Trigonal Sn4Pt4S8Te7Se from first principles

Sn4Pt4S8Te7Se was derived from SnPtS2Se2 (P3m1; itself made from PtSSe by substitution) by replacing 87.5% of the Se by Te in an ordered pattern.

Method
The geometry is from PBE+D3(BJ) (VASP, 450 eV cutoff) under symmetry constraints.

Computing times, on virtual CPUs of a shared server
Method | k-points | One run
PBE+D3(BJ) (VASP) | 5×5×3 | 3.2 min on 4 CPUs
One run is the wall time to compute the 24-atom cell from scratch, at fixed geometry with those k-points, plus any analysis of its bands, orbitals and charges, which differs between methods.

The density of states is a broadened average over interpolated bands, and can be 20% or more from the value at the Fermi level itself. The formation energy's elemental references include the S8 molecule.

Structure
data_Sn4Pt4S8Te7Se
_symmetry_space_group_name_H-M 'P3m1'
_symmetry_Int_Tables_number 156
_cell_length_a 7.735
_cell_length_b 7.735
_cell_length_c 10.53
_cell_angle_alpha 90
_cell_angle_beta 90
_cell_angle_gamma 120
loop_
_atom_site_label
_atom_site_fract_x
_atom_site_fract_y
_atom_site_fract_z
S1 0 0 0.1
S2 0.0016 0.5008 0.1107
S3 0 0 0.6582
S4 0.5017 0.0034 0.6584
Te1 0.1657 0.3314 0.343
Te2 0.6667 0.3333 0.3417
Te3 0.1673 0.3346 0.869
Se1 0.6667 0.3333 0.887
Sn1 0.3347 0.1674 0.5166
Sn2 0.3333 0.6667 0.5163
Pt1 0.3375 0.1688 0.0006
Pt2 0.3333 0.6667 0.0021

Properties
Formation energy (eV/atom): PBE+D3(BJ) gives −0.297
Volume per atom (Å³): PBE+D3(BJ) gives 22.73
Density of states within 0.4 eV of E_F (states/eV per atom): PBE+D3(BJ) gives 0.36

It has no band gap in PBE+D3(BJ), and the states at the Fermi level are mainly Te p and S p.

Stability
Its PBE+D3(BJ) energy of mixing from SnPtS2Se2 and SnPtS2Te2 in the P3m1 structure is +16 meV/atom.